Relaxed structures: NbPt2

In NbPt2, every Nb atom was replaced by Ti, Zr, Hf or Ta. Each began in the structure of NbPt2, and the atoms and the lattice relaxed within its symmetry.

NbPt2 (Immm), relaxed in LDA (VASP):
{"group": "Immm", "cell": {"a": 2.78, "b": 3.951, "c": 8.426}, "sites": [["Nb", "2a", 0, 0, 0], ["Pt", "4i", 0, 0, 0.3351]]}

NbPt2 (Immm), relaxed in TM (VASP):
{"group": "Immm", "cell": {"a": 2.793, "b": 3.963, "c": 8.462}, "sites": [["Nb", "2a", 0, 0, 0], ["Pt", "4i", 0, 0, 0.3352]]}

NbPt2 (Immm), relaxed in HSEsol (our DFT code):
{"group": "Immm", "cell": {"a": 2.764, "b": 3.949, "c": 8.421}, "sites": [["Nb", "2a", 0, 0, 0], ["Pt", "4i", 0, 0, 0.3354]]}

NbPt2 (Immm), relaxed in rev-vdW-DF2 (CP2K):
{"group": "Immm", "cell": {"a": 2.814, "b": 3.99, "c": 8.528}, "sites": [["Nb", "2a", 0, 0, 0], ["Pt", "4i", 0, 0, 0.3354]]}

TiPt2 (Immm), relaxed in TM (VASP):
{"group": "Immm", "cell": {"a": 2.808, "b": 3.774, "c": 8.524}, "sites": [["Pt", "4i", 0, 0, 0.3381], ["Ti", "2a", 0, 0, 0]]}

TiPt2 (Immm), relaxed in r2SCAN+SOC (our DFT code):
{"group": "Immm", "cell": {"a": 2.838, "b": 3.739, "c": 8.599}, "sites": [["Pt", "4i", 0, 0, 0.3395], ["Ti", "2a", 0, 0, 0]]}

TiPt2 (Immm), relaxed in HSE06 (our DFT code):
{"group": "Immm", "cell": {"a": 2.855, "b": 3.673, "c": 8.658}, "sites": [["Pt", "4i", 0, 0, 0.3413], ["Ti", "2a", 0, 0, 0]]}

TiPt2 (Immm), relaxed in HSEsol (our DFT code):
{"group": "Immm", "cell": {"a": 2.824, "b": 3.668, "c": 8.561}, "sites": [["Pt", "4i", 0, 0, 0.3406], ["Ti", "2a", 0, 0, 0]]}

ZrPt2 (Immm), relaxed in TM (VASP):
{"group": "Immm", "cell": {"a": 3.45, "b": 3.452, "c": 8.661}, "sites": [["Pt", "4i", 0, 0, 0.3381], ["Zr", "2a", 0, 0, 0]]}

ZrPt2 (started in Immm), relaxed in r2SCAN+SOC (our DFT code):
{"group": "I4/mmm", "cell": {"a": 3.478, "c": 8.645}, "sites": [["Pt", "4e", 0, 0, 0.3385], ["Zr", "2a", 0, 0, 0]]}

ZrPt2 (Immm), relaxed in HSEsol (our DFT code):
{"group": "Immm", "cell": {"a": 3.431, "b": 3.44, "c": 8.612}, "sites": [["Pt", "4i", 0, 0, 0.3392], ["Zr", "2a", 0, 0, 0]]}

HfPt2 (started in I4/mmm), relaxed in TM (VASP):
{"group": "Immm", "cell": {"a": 3.409, "b": 3.412, "c": 8.678}, "sites": [["Hf", "2a", 0, 0, 0], ["Pt", "4i", 0, 0, 0.3395]]}

HfPt2 (I4/mmm), relaxed in r2SCAN+SOC (our DFT code):
{"group": "I4/mmm", "cell": {"a": 3.439, "c": 8.679}, "sites": [["Hf", "2a", 0, 0, 0], ["Pt", "4e", 0, 0, 0.3399]]}

TaPt2 (Immm), relaxed in rev-vdW-DF2 (CP2K):
{"group": "Immm", "cell": {"a": 2.834, "b": 3.937, "c": 8.537}, "sites": [["Pt", "4i", 0, 0, 0.3365], ["Ta", "2a", 0, 0, 0]]}

ZrPt2 (Immm), held on the lattice of NbPt2, relaxed in r2SCAN (our DFT code):
{"group": "Immm", "cell": {"a": 2.807, "b": 3.97, "c": 8.518}, "sites": [["Pt", "4i", 0, 0, 0.3327], ["Zr", "2a", 0, 0, 0]]}

ZrPt2 (Immm), held on the lattice of NbPt2, relaxed in PBEsol (our DFT code):
{"group": "Immm", "cell": {"a": 2.788, "b": 3.954, "c": 8.456}, "sites": [["Pt", "4i", 0, 0, 0.3325], ["Zr", "2a", 0, 0, 0]]}

ZrPt2 (Immm), held on the lattice of NbPt2, relaxed in TM (VASP):
{"group": "Immm", "cell": {"a": 2.792, "b": 3.963, "c": 8.463}, "sites": [["Pt", "4i", 0, 0, 0.3323], ["Zr", "2a", 0, 0, 0]]}

ZrPt2 (Immm), held on the lattice of NbPt2, relaxed in r2SCAN+SOC (our DFT code):
{"group": "Immm", "cell": {"a": 2.805, "b": 3.969, "c": 8.513}, "sites": [["Pt", "4i", 0, 0, 0.3324], ["Zr", "2a", 0, 0, 0]]}

ZrPt2 (Immm), held on the lattice of NbPt2, relaxed in HSE06 (our DFT code):
{"group": "Immm", "cell": {"a": 2.785, "b": 3.97, "c": 8.485}, "sites": [["Pt", "4i", 0, 0, 0.3329], ["Zr", "2a", 0, 0, 0]]}

ZrPt2 (Immm), held on the lattice of NbPt2, relaxed in HSEsol (our DFT code):
{"group": "Immm", "cell": {"a": 2.764, "b": 3.949, "c": 8.421}, "sites": [["Pt", "4i", 0, 0, 0.3327], ["Zr", "2a", 0, 0, 0]]}
